Relaxed structures: C22F14

Hydrostatic pressure was applied to C22F14. The atoms and the lattice relaxed at each pressure.

C22F14 (C2/m), relaxed in HSE06+D3 (VASP):
{"group": "C2/m", "cell": {"a": 8.977, "b": 7.693, "c": 13.329, "beta": 98.24}, "sites": [["C", "4i", 0.0928, 0.5, 0.2645], ["C", "4i", 0.1057, 0, 0.9309], ["C", "4i", 0.1221, 0.5, 0.6031], ["C", "4i", 0.1991, 0.5, 0.1966], ["C", "4i", 0.2107, 0, 0.8622], ["C", "8j", 0.0378, 0.3451, 0.2994], ["C", "8j", 0.0515, 0.1551, 0.9664], ["C", "8j", 0.0681, 0.3438, 0.6352], ["F", "4i", 0.2248, 0.5, 0.5406], ["F", "8j", 0.0884, 0.1939, 0.269], ["F", "8j", 0.1005, 0.3061, 0.9345], ["F", "8j", 0.1185, 0.1947, 0.6023]]}

C22F14 (C2/m), relaxed in rVV10 (our DFT code):
{"group": "C2/m", "cell": {"a": 8.901, "b": 7.634, "c": 13.101, "beta": 100.42}, "sites": [["C", "4i", 0.0918, 0.5, 0.2654], ["C", "4i", 0.1066, 0, 0.9303], ["C", "4i", 0.125, 0.5, 0.6016], ["C", "4i", 0.198, 0.5, 0.1977], ["C", "4i", 0.2112, 0, 0.8616], ["C", "8j", 0.0363, 0.3426, 0.3008], ["C", "8j", 0.0516, 0.1574, 0.9663], ["C", "8j", 0.0703, 0.3413, 0.6336], ["F", "4i", 0.2292, 0.5, 0.5389], ["F", "8j", 0.0877, 0.1881, 0.2703], ["F", "8j", 0.1011, 0.3118, 0.9339], ["F", "8j", 0.1205, 0.1891, 0.5999]]}

C22F14 (C2/m), relaxed in optPBE-vdW (VASP):
{"group": "C2/m", "cell": {"a": 8.939, "b": 7.646, "c": 13.18, "beta": 99.93}, "sites": [["C", "4i", 0.0925, 0.5, 0.2653], ["C", "4i", 0.1065, 0, 0.9302], ["C", "4i", 0.124, 0.5, 0.6017], ["C", "4i", 0.1985, 0.5, 0.1976], ["C", "4i", 0.211, 0, 0.8617], ["C", "8j", 0.0371, 0.3429, 0.3008], ["C", "8j", 0.0515, 0.1571, 0.9663], ["C", "8j", 0.0691, 0.3416, 0.6336], ["F", "4i", 0.2284, 0.5, 0.5388], ["F", "8j", 0.0887, 0.1879, 0.2703], ["F", "8j", 0.101, 0.3119, 0.9338], ["F", "8j", 0.1189, 0.1889, 0.5994]]}

C22F14 (C2/m), relaxed in LDA (Quantum ESPRESSO):
{"group": "C2/m", "cell": {"a": 8.695, "b": 7.555, "c": 12.715, "beta": 102.24}, "sites": [["C", "4i", 0.0903, 0.5, 0.2667], ["C", "4i", 0.1067, 0, 0.9301], ["C", "4i", 0.1278, 0.5, 0.6004], ["C", "4i", 0.1968, 0.5, 0.1989], ["C", "4i", 0.2115, 0, 0.8612], ["C", "8j", 0.0346, 0.3423, 0.3019], ["C", "8j", 0.0519, 0.1577, 0.9661], ["C", "8j", 0.0729, 0.341, 0.6325], ["F", "4i", 0.2318, 0.5, 0.538], ["F", "8j", 0.0861, 0.1888, 0.2717], ["F", "8j", 0.1012, 0.3111, 0.9338], ["F", "8j", 0.1238, 0.1897, 0.5991]]}

C22F14 (C2/m), relaxed in r2SCAN+rVV10 (our DFT code):
{"group": "C2/m", "cell": {"a": 8.824, "b": 7.59, "c": 12.912, "beta": 100.99}, "sites": [["C", "4i", 0.0918, 0.5, 0.2663], ["C", "4i", 0.1064, 0, 0.9302], ["C", "4i", 0.1258, 0.5, 0.6013], ["C", "4i", 0.1982, 0.5, 0.1983], ["C", "4i", 0.2111, 0, 0.8612], ["C", "8j", 0.0363, 0.3425, 0.3016], ["C", "8j", 0.0516, 0.1576, 0.9662], ["C", "8j", 0.0708, 0.3413, 0.633], ["F", "4i", 0.2294, 0.5, 0.5393], ["F", "8j", 0.0873, 0.1894, 0.2715], ["F", "8j", 0.1006, 0.3104, 0.9341], ["F", "8j", 0.1211, 0.1905, 0.5996]]}

C22F14 (C2/m), at 2 GPa, relaxed in HSE06+D3 (VASP) (doubtful: two programs disagree under rVV10):
{"group": "C2/m", "cell": {"a": 8.722, "b": 7.449, "c": 12.803, "beta": 101.44}, "sites": [["C", "4i", 0.0897, 0.5, 0.2666], ["C", "4i", 0.1064, 0, 0.9305], ["C", "4i", 0.1273, 0.5, 0.6005], ["C", "4i", 0.1968, 0.5, 0.1981], ["C", "4i", 0.2123, 0, 0.8614], ["C", "8j", 0.0348, 0.3403, 0.3019], ["C", "8j", 0.0519, 0.16, 0.9662], ["C", "8j", 0.072, 0.3389, 0.6321], ["F", "4i", 0.2318, 0.5, 0.5381], ["F", "8j", 0.0867, 0.1847, 0.2714], ["F", "8j", 0.1019, 0.3152, 0.9335], ["F", "8j", 0.1213, 0.1854, 0.5976]]}

C22F14 (C2/m), at 2 GPa, relaxed in rVV10 (our DFT code) (doubtful: two programs disagree under rVV10):
{"group": "C2/m", "cell": {"a": 8.69, "b": 7.449, "c": 12.684, "beta": 103.13}, "sites": [["C", "4i", 0.0886, 0.5, 0.2665], ["C", "4i", 0.1073, 0, 0.9301], ["C", "4i", 0.1301, 0.5, 0.6003], ["C", "4i", 0.1956, 0.5, 0.1985], ["C", "4i", 0.2128, 0, 0.8611], ["C", "8j", 0.033, 0.3391, 0.3022], ["C", "8j", 0.0521, 0.1611, 0.9662], ["C", "8j", 0.0742, 0.3376, 0.6319], ["F", "4i", 0.2352, 0.5, 0.5373], ["F", "8j", 0.0857, 0.1812, 0.2717], ["F", "8j", 0.1025, 0.3187, 0.9334], ["F", "8j", 0.1232, 0.182, 0.5966]]}

C22F14 (C2/m), at 2 GPa, relaxed in r2SCAN+D3(BJ) (our DFT code) (doubtful: two programs disagree under rVV10):
{"group": "C2/m", "cell": {"a": 8.659, "b": 7.421, "c": 12.604, "beta": 102.97}, "sites": [["C", "4i", 0.0892, 0.5, 0.2669], ["C", "4i", 0.1071, 0, 0.9302], ["C", "4i", 0.1296, 0.5, 0.6003], ["C", "4i", 0.1961, 0.5, 0.1986], ["C", "4i", 0.2125, 0, 0.861], ["C", "8j", 0.0337, 0.3393, 0.3024], ["C", "8j", 0.0521, 0.1609, 0.9661], ["C", "8j", 0.0738, 0.338, 0.6318], ["F", "4i", 0.2339, 0.5, 0.538], ["F", "8j", 0.0857, 0.1832, 0.2723], ["F", "8j", 0.1019, 0.3166, 0.9337], ["F", "8j", 0.1231, 0.1842, 0.5971]]}

C22F14 (C2/m), at 2 GPa, relaxed in optPBE-vdW (VASP):
{"group": "C2/m", "cell": {"a": 8.725, "b": 7.483, "c": 12.772, "beta": 102.67}, "sites": [["C", "4i", 0.0898, 0.5, 0.2662], ["C", "4i", 0.107, 0, 0.9301], ["C", "4i", 0.1283, 0.5, 0.6005], ["C", "4i", 0.1965, 0.5, 0.1983], ["C", "4i", 0.2122, 0, 0.8612], ["C", "8j", 0.0343, 0.3398, 0.302], ["C", "8j", 0.0519, 0.1603, 0.9662], ["C", "8j", 0.0725, 0.3384, 0.6321], ["F", "4i", 0.2337, 0.5, 0.5375], ["F", "8j", 0.087, 0.182, 0.2714], ["F", "8j", 0.1023, 0.3178, 0.9333], ["F", "8j", 0.1213, 0.1828, 0.5966]]}

C22F14 (C2/m), at 2 GPa, relaxed in r2SCAN+rVV10 (our DFT code):
{"group": "C2/m", "cell": {"a": 8.625, "b": 7.399, "c": 12.547, "beta": 103.46}, "sites": [["C", "4i", 0.0889, 0.5, 0.2673], ["C", "4i", 0.1071, 0, 0.9301], ["C", "4i", 0.1302, 0.5, 0.5999], ["C", "4i", 0.196, 0.5, 0.199], ["C", "4i", 0.2125, 0, 0.8608], ["C", "8j", 0.0334, 0.3388, 0.3029], ["C", "8j", 0.0521, 0.1614, 0.9661], ["C", "8j", 0.0742, 0.3374, 0.6313], ["F", "4i", 0.2347, 0.5, 0.5376], ["F", "8j", 0.0856, 0.1822, 0.2727], ["F", "8j", 0.1019, 0.3176, 0.9335], ["F", "8j", 0.1234, 0.1832, 0.5964]]}

C22F14 (C2/m), at 2 GPa, relaxed in LDA (SIESTA):
{"group": "C2/m", "cell": {"a": 8.51, "b": 7.298, "c": 12.375, "beta": 106.21}, "sites": [["C", "4i", 0.0832, 0.5, 0.2683], ["C", "4i", 0.1077, 0, 0.9295], ["C", "4i", 0.136, 0.5, 0.5966], ["C", "4i", 0.1916, 0.5, 0.2003], ["C", "4i", 0.2143, 0, 0.8603], ["C", "8j", 0.0281, 0.3342, 0.3043], ["C", "8j", 0.0526, 0.166, 0.9657], ["C", "8j", 0.08, 0.3325, 0.6287], ["F", "4i", 0.239, 0.5, 0.5332], ["F", "8j", 0.0814, 0.1752, 0.2745], ["F", "8j", 0.1029, 0.3245, 0.933], ["F", "8j", 0.1281, 0.1758, 0.5928]]}

C22F14 (C2/m), at 4 GPa, relaxed in HSE06+D3 (VASP) (doubtful: two programs disagree under rVV10):
{"group": "C2/m", "cell": {"a": 8.557, "b": 7.336, "c": 12.567, "beta": 103.34}, "sites": [["C", "4i", 0.0876, 0.5, 0.2669], ["C", "4i", 0.1067, 0, 0.9304], ["C", "4i", 0.1303, 0.5, 0.5999], ["C", "4i", 0.1952, 0.5, 0.1983], ["C", "4i", 0.2129, 0, 0.861], ["C", "8j", 0.0327, 0.3381, 0.3023], ["C", "8j", 0.0521, 0.1622, 0.9661], ["C", "8j", 0.0744, 0.3367, 0.6314], ["F", "4i", 0.2355, 0.5, 0.5374], ["F", "8j", 0.0853, 0.1806, 0.2716], ["F", "8j", 0.1028, 0.3193, 0.9333], ["F", "8j", 0.1231, 0.1811, 0.5961]]}

C22F14 (C2/m), at 4 GPa, relaxed in rVV10 (our DFT code) (doubtful: two programs disagree under rVV10):
{"group": "C2/m", "cell": {"a": 8.561, "b": 7.354, "c": 12.462, "beta": 104.71}, "sites": [["C", "4i", 0.0866, 0.5, 0.2668], ["C", "4i", 0.1077, 0, 0.9301], ["C", "4i", 0.1329, 0.5, 0.5998], ["C", "4i", 0.1942, 0.5, 0.1987], ["C", "4i", 0.2136, 0, 0.8609], ["C", "8j", 0.031, 0.3373, 0.3026], ["C", "8j", 0.0523, 0.1629, 0.9661], ["C", "8j", 0.0766, 0.3358, 0.6312], ["F", "4i", 0.2384, 0.5, 0.5365], ["F", "8j", 0.0843, 0.1778, 0.272], ["F", "8j", 0.1033, 0.322, 0.9331], ["F", "8j", 0.1247, 0.1785, 0.595]]}

C22F14 (C2/m), at 4 GPa, relaxed in r2SCAN+D3(BJ) (our DFT code) (doubtful: two programs disagree under rVV10):
{"group": "C2/m", "cell": {"a": 8.529, "b": 7.319, "c": 12.374, "beta": 104.59}, "sites": [["C", "4i", 0.0872, 0.5, 0.2673], ["C", "4i", 0.1075, 0, 0.9301], ["C", "4i", 0.1324, 0.5, 0.5997], ["C", "4i", 0.1946, 0.5, 0.1989], ["C", "4i", 0.2133, 0, 0.8608], ["C", "8j", 0.0317, 0.3373, 0.303], ["C", "8j", 0.0523, 0.1629, 0.9661], ["C", "8j", 0.0761, 0.3359, 0.631], ["F", "4i", 0.2371, 0.5, 0.5371], ["F", "8j", 0.0845, 0.1795, 0.2727], ["F", "8j", 0.1028, 0.3203, 0.9334], ["F", "8j", 0.1246, 0.1804, 0.5954]]}

C22F14 (C2/m), at 4 GPa, relaxed in optPBE-vdW (VASP):
{"group": "C2/m", "cell": {"a": 8.599, "b": 7.391, "c": 12.522, "beta": 104.33}, "sites": [["C", "4i", 0.0879, 0.5, 0.2667], ["C", "4i", 0.1074, 0, 0.9301], ["C", "4i", 0.1312, 0.5, 0.6], ["C", "4i", 0.1951, 0.5, 0.1986], ["C", "4i", 0.2131, 0, 0.861], ["C", "8j", 0.0323, 0.3382, 0.3024], ["C", "8j", 0.0522, 0.1621, 0.9661], ["C", "8j", 0.075, 0.3366, 0.6315], ["F", "4i", 0.2369, 0.5, 0.5366], ["F", "8j", 0.0857, 0.1788, 0.2717], ["F", "8j", 0.1032, 0.321, 0.933], ["F", "8j", 0.1231, 0.1795, 0.5952]]}

C22F14 (C2/m), at 4 GPa, relaxed in r2SCAN+rVV10 (our DFT code):
{"group": "C2/m", "cell": {"a": 8.503, "b": 7.303, "c": 12.339, "beta": 104.96}, "sites": [["C", "4i", 0.087, 0.5, 0.2676], ["C", "4i", 0.1074, 0, 0.93], ["C", "4i", 0.1328, 0.5, 0.5994], ["C", "4i", 0.1946, 0.5, 0.1992], ["C", "4i", 0.2133, 0, 0.8606], ["C", "8j", 0.0315, 0.337, 0.3033], ["C", "8j", 0.0523, 0.1633, 0.966], ["C", "8j", 0.0764, 0.3355, 0.6307], ["F", "4i", 0.2376, 0.5, 0.5368], ["F", "8j", 0.0844, 0.1788, 0.273], ["F", "8j", 0.1028, 0.321, 0.9332], ["F", "8j", 0.1249, 0.1797, 0.5948]]}

C22F14 (C2/m), at 4 GPa, relaxed in LDA (SIESTA):
{"group": "C2/m", "cell": {"a": 8.42, "b": 7.229, "c": 12.195, "beta": 107.5}, "sites": [["C", "4i", 0.082, 0.5, 0.2684], ["C", "4i", 0.1079, 0, 0.9296], ["C", "4i", 0.1377, 0.5, 0.5964], ["C", "4i", 0.1907, 0.5, 0.2004], ["C", "4i", 0.2148, 0, 0.8603], ["C", "8j", 0.0268, 0.3329, 0.3044], ["C", "8j", 0.0528, 0.1673, 0.9656], ["C", "8j", 0.0815, 0.3312, 0.6285], ["F", "4i", 0.2405, 0.5, 0.5326], ["F", "8j", 0.0807, 0.1729, 0.2745], ["F", "8j", 0.1038, 0.3268, 0.9328], ["F", "8j", 0.1291, 0.1735, 0.5919]]}

C22F14 (C2/m), at 8 GPa, relaxed in HSE06+D3 (VASP):
{"group": "C2/m", "cell": {"a": 8.362, "b": 7.208, "c": 12.226, "beta": 105.78}, "sites": [["C", "4i", 0.0843, 0.5, 0.2672], ["C", "4i", 0.1071, 0, 0.9303], ["C", "4i", 0.1346, 0.5, 0.5992], ["C", "4i", 0.193, 0.5, 0.1987], ["C", "4i", 0.2143, 0, 0.8608], ["C", "8j", 0.0294, 0.3358, 0.3028], ["C", "8j", 0.0524, 0.1646, 0.9659], ["C", "8j", 0.0781, 0.3342, 0.6306], ["F", "4i", 0.2405, 0.5, 0.5364], ["F", "8j", 0.0832, 0.1763, 0.2719], ["F", "8j", 0.1041, 0.3236, 0.9327], ["F", "8j", 0.1259, 0.1765, 0.5939]]}

C22F14 (C2/m), at 8 GPa, relaxed in rVV10 (our DFT code):
{"group": "C2/m", "cell": {"a": 8.4, "b": 7.236, "c": 12.169, "beta": 106.74}, "sites": [["C", "4i", 0.0842, 0.5, 0.2672], ["C", "4i", 0.108, 0, 0.93], ["C", "4i", 0.1364, 0.5, 0.5993], ["C", "4i", 0.1925, 0.5, 0.1991], ["C", "4i", 0.2145, 0, 0.8607], ["C", "8j", 0.0285, 0.3352, 0.303], ["C", "8j", 0.0526, 0.1651, 0.966], ["C", "8j", 0.0796, 0.3336, 0.6307], ["F", "4i", 0.242, 0.5, 0.5354], ["F", "8j", 0.0828, 0.174, 0.2723], ["F", "8j", 0.1046, 0.3258, 0.9327], ["F", "8j", 0.1266, 0.1745, 0.5931]]}

C22F14 (C2/m), at 8 GPa, relaxed in r2SCAN+D3(BJ) (our DFT code):
{"group": "C2/m", "cell": {"a": 8.364, "b": 7.196, "c": 12.082, "beta": 106.67}, "sites": [["C", "4i", 0.0847, 0.5, 0.2677], ["C", "4i", 0.1078, 0, 0.9301], ["C", "4i", 0.136, 0.5, 0.5992], ["C", "4i", 0.1929, 0.5, 0.1993], ["C", "4i", 0.2143, 0, 0.8606], ["C", "8j", 0.0292, 0.3351, 0.3034], ["C", "8j", 0.0527, 0.1653, 0.966], ["C", "8j", 0.0792, 0.3335, 0.6304], ["F", "4i", 0.2409, 0.5, 0.536], ["F", "8j", 0.0829, 0.1754, 0.2729], ["F", "8j", 0.1041, 0.3244, 0.9329], ["F", "8j", 0.1267, 0.176, 0.5934]]}

C22F14 (C2/m), at 8 GPa, relaxed in optPBE-vdW (VASP):
{"group": "C2/m", "cell": {"a": 8.428, "b": 7.272, "c": 12.212, "beta": 106.52}, "sites": [["C", "4i", 0.0853, 0.5, 0.267], ["C", "4i", 0.1079, 0, 0.9301], ["C", "4i", 0.1348, 0.5, 0.5996], ["C", "4i", 0.1933, 0.5, 0.1989], ["C", "4i", 0.2141, 0, 0.8608], ["C", "8j", 0.0296, 0.3361, 0.3028], ["C", "8j", 0.0525, 0.1642, 0.9661], ["C", "8j", 0.0782, 0.3344, 0.631], ["F", "4i", 0.2408, 0.5, 0.5356], ["F", "8j", 0.0839, 0.175, 0.2719], ["F", "8j", 0.1045, 0.3248, 0.9326], ["F", "8j", 0.1254, 0.1754, 0.5935]]}

C22F14 (C2/m), at 8 GPa, relaxed in LDA (Quantum ESPRESSO):
{"group": "C2/m", "cell": {"a": 8.259, "b": 7.138, "c": 11.921, "beta": 107.96}, "sites": [["C", "4i", 0.0835, 0.5, 0.2679], ["C", "4i", 0.1079, 0, 0.93], ["C", "4i", 0.1369, 0.5, 0.5983], ["C", "4i", 0.1919, 0.5, 0.1998], ["C", "4i", 0.2144, 0, 0.8605], ["C", "8j", 0.028, 0.3343, 0.3036], ["C", "8j", 0.0528, 0.166, 0.9659], ["C", "8j", 0.0805, 0.3326, 0.6299], ["F", "4i", 0.2418, 0.5, 0.5344], ["F", "8j", 0.0823, 0.1734, 0.2731], ["F", "8j", 0.1046, 0.3263, 0.9326], ["F", "8j", 0.1284, 0.174, 0.5927]]}

C22F14 (C2/m), at 8 GPa, relaxed in r2SCAN+rVV10 (our DFT code):
{"group": "C2/m", "cell": {"a": 8.351, "b": 7.186, "c": 12.053, "beta": 106.93}, "sites": [["C", "4i", 0.0846, 0.5, 0.268], ["C", "4i", 0.1078, 0, 0.93], ["C", "4i", 0.1363, 0.5, 0.599], ["C", "4i", 0.1929, 0.5, 0.1995], ["C", "4i", 0.2143, 0, 0.8604], ["C", "8j", 0.0291, 0.3348, 0.3036], ["C", "8j", 0.0527, 0.1655, 0.966], ["C", "8j", 0.0794, 0.3333, 0.6302], ["F", "4i", 0.2412, 0.5, 0.5358], ["F", "8j", 0.0828, 0.1749, 0.2732], ["F", "8j", 0.1041, 0.3248, 0.9328], ["F", "8j", 0.1269, 0.1756, 0.593]]}
